Computed properties of Zr2VN3 (P-6m2)

Zr2VN3 was modelled from Nb2VN3 (P-6m2; itself made from NbN by substitution) by replacing Nb by Zr.

The geometry is from PBE (VASP, 520 eV cutoff) under symmetry constraints. Values from the machine-learned potential PET-MAD-S 1.6 follow a separate relaxation.

Computing times, on virtual CPUs of a shared server
Method | k-points | One run
PBE (VASP) | 16×16×5 | 4.1 min on 1 CPU
PET-MAD-S 1.6 | n/a | under 1 s on 1 CPU
One run is the wall time to compute the 6-atom cell from scratch, at fixed geometry with those k-points, plus any analysis of its bands, orbitals and charges, which differs between methods.

The density of states is a broadened average over interpolated bands, and can be 20% or more from the value at the Fermi level itself.

Hexagonal, P-6m2 (No. 187), with a = 3.015 Å, c = 8.522 Å
N 2h (1/3, 2/3, 0.148), 1d (1/3, 2/3, 1/2)
V 1e (2/3, 1/3, 0)
Zr 2i (2/3, 1/3, 0.326)

Method | Formation energy (eV/atom) | Volume per atom (Å³) | Bulk modulus (GPa) | Density of states at E_F (states/eV per atom)
PBE | −1.165 | 11.18 | n/a | 0.63
PET-MAD-S 1.6 | −1.374 | 11.11 | 236 | n/a

It has no band gap in PBE, and the states at the Fermi level are mainly Zr d and V d.

At 0 K, PET-MAD-S 1.6 finds no imaginary vibration in a supercell of 24 atoms.